Relaxed structures: Ni2Ga2Al

Films of Ni2Ga2Al with (11-20) faces were cut to different thicknesses. Each has the bulk's composition, and bare surfaces. Indices refer to the conventional cell of the ordered crystal (P-3m1). The in-plane lattice was held at the bulk's, and all atoms relaxed.

The (11-20) surface of Ni2Ga2Al (P-3m1), 4.0 Å film, relaxed in r2SCAN (our DFT code):
10
Lattice="4.8365 0 0 0 6.9535 0 0 0 15.004" pbc="T T F"
Al 0 3.477 6.443
Ga 1.73 1.133 6.529
Ga 3.106 5.821 6.529
Ni 4.161 1.121 6.555
Ni 0.676 5.833 6.555
Ni 0.676 2.356 8.449
Ni 4.161 4.598 8.449
Ga 3.106 2.344 8.475
Ga 1.73 4.61 8.475
Al 0 0 8.561

The (11-20) surface of Ni2Ga2Al (P-3m1), 4.0 Å film, relaxed in PBEsol (our DFT code):
10
Lattice="4.8281 0 0 0 6.9436 0 0 0 15.004" pbc="T T F"
Al 0 3.472 6.423
Ga 1.73 1.131 6.522
Ga 3.098 5.812 6.522
Ni 4.155 1.115 6.566
Ni 0.673 5.829 6.566
Ni 0.673 2.357 8.438
Ni 4.155 4.587 8.438
Ga 3.098 2.341 8.482
Ga 1.73 4.603 8.482
Al 0 0 8.581

The (11-20) surface of Ni2Ga2Al (P-3m1), 4.0 Å film, relaxed in LDA (CP2K):
10
Lattice="4.7817 0 0 0 6.867 0 0 0 15.004" pbc="T T F"
Al 0 3.434 6.407
Ga 1.718 1.118 6.525
Ga 3.064 5.749 6.525
Ni 4.121 1.099 6.592
Ni 0.661 5.768 6.592
Ni 0.661 2.335 8.412
Ni 4.121 4.532 8.412
Ga 3.064 2.315 8.479
Ga 1.718 4.552 8.479
Al 0 0 8.597

The (11-20) surface of Ni2Ga2Al (P-3m1), 6.0 Å film, relaxed in r2SCAN (our DFT code):
15
Lattice="4.8365 0 0 0 6.9535 0 0 0 17.0081" pbc="T T F"
Al 0 3.477 6.448
Ga 1.732 1.126 6.461
Ga 3.104 5.828 6.461
Ni 4.166 1.158 6.57
Ni 0.671 5.795 6.57
Al 0 0 8.504
Ga 3.103 2.313 8.504
Ni 0.693 2.36 8.504
Ga 1.734 4.641 8.504
Ni 4.143 4.593 8.504
Ni 4.166 1.158 10.438
Ni 0.671 5.795 10.438
Ga 1.732 1.126 10.547
Ga 3.104 5.828 10.547
Al 0 3.477 10.56

The (11-20) surface of Ni2Ga2Al (P-3m1), 6.0 Å film, relaxed in PBEsol (our DFT code):
15
Lattice="4.8281 0 0 0 6.9436 0 0 0 17.0081" pbc="T T F"
Al 0 3.472 6.441
Ga 1.73 1.127 6.459
Ga 3.098 5.816 6.459
Ni 4.157 1.153 6.571
Ni 0.671 5.791 6.571
Al 0 0 8.504
Ga 3.095 2.307 8.504
Ni 0.689 2.359 8.504
Ga 1.734 4.637 8.504
Ni 4.139 4.584 8.504
Ni 4.157 1.153 10.437
Ni 0.671 5.791 10.437
Ga 1.73 1.127 10.549
Ga 3.098 5.816 10.549
Al 0 3.472 10.567

The (11-20) surface of Ni2Ga2Al (P-3m1), 6.0 Å film, relaxed in LDA (CP2K):
15
Lattice="4.7817 0 0 0 6.867 0 0 0 17.0081" pbc="T T F"
Ga 1.714 1.116 6.472
Al 0 3.434 6.456
Ga 3.067 5.751 6.472
Ni 4.119 1.139 6.599
Ni 0.663 5.728 6.599
Al 0 0 8.504
Ni 0.678 2.334 8.504
Ga 3.058 2.278 8.504
Ni 4.104 4.533 8.504
Ga 1.723 4.589 8.504
Ni 4.119 1.139 10.409
Ni 0.663 5.728 10.409
Ga 1.714 1.116 10.536
Ga 3.067 5.751 10.536
Al 0 3.434 10.552

The (11-20) surface of Ni2Ga2Al (P-3m1), 8.0 Å film, relaxed in r2SCAN (our DFT code):
20
Lattice="4.8365 0 0 0 6.9535 0 0 0 19.0121" pbc="T T F"
Al 0 3.477 6.448
Ga 1.73 1.123 6.455
Ga 3.107 5.831 6.455
Ni 4.171 1.155 6.562
Ni 0.666 5.798 6.562
Al 0 0 8.51
Ni 0.694 2.335 8.531
Ga 3.104 2.314 8.464
Ga 1.732 4.64 8.464
Ni 4.142 4.618 8.531
Ni 4.142 1.142 10.481
Ga 1.732 1.163 10.548
Al 0 3.477 10.502
Ni 0.694 5.812 10.481
Ga 3.104 5.791 10.548
Ni 0.666 2.321 12.45
Ni 4.171 4.632 12.45
Al 0 0 12.564
Ga 3.107 2.354 12.557
Ga 1.73 4.599 12.557

The (11-20) surface of Ni2Ga2Al (P-3m1), 8.0 Å film, relaxed in PBEsol (our DFT code):
20
Lattice="4.8281 0 0 0 6.9436 0 0 0 19.0121" pbc="T T F"
Al 0 3.472 6.439
Ga 1.728 1.124 6.455
Ga 3.1 5.82 6.455
Ni 4.162 1.15 6.566
Ni 0.666 5.793 6.566
Al 0 0 8.513
Ni 0.69 2.333 8.528
Ga 3.096 2.309 8.468
Ga 1.732 4.635 8.468
Ni 4.138 4.61 8.528
Ni 4.138 1.138 10.485
Ga 1.732 1.163 10.544
Al 0 3.472 10.499
Ni 0.69 5.805 10.485
Ga 3.096 5.781 10.544
Ni 0.666 2.321 12.446
Ni 4.162 4.622 12.446
Al 0 0 12.573
Ga 3.1 2.348 12.557
Ga 1.728 4.595 12.557

The (11-20) surface of Ni2Ga2Al (P-3m1), 8.0 Å film, relaxed in LDA (CP2K):
20
Lattice="4.7817 0 0 0 6.867 0 0 0 19.0121" pbc="T T F"
Ga 1.712 1.112 6.479
Al 0 3.434 6.465
Ga 3.069 5.755 6.479
Ni 4.125 1.136 6.606
Ni 0.657 5.731 6.606
Al 0 0 8.527
Ni 0.681 2.307 8.539
Ga 3.062 2.281 8.478
Ga 1.72 4.586 8.478
Ni 4.101 4.56 8.539
Ni 4.101 1.126 10.473
Ga 1.72 1.153 10.534
Al 0 3.434 10.485
Ni 0.681 5.741 10.473
Ga 3.062 5.714 10.534
Ni 0.657 2.298 12.406
Ni 4.125 4.569 12.406
Al 0 0 12.548
Ga 3.069 2.322 12.533
Ga 1.712 4.545 12.533
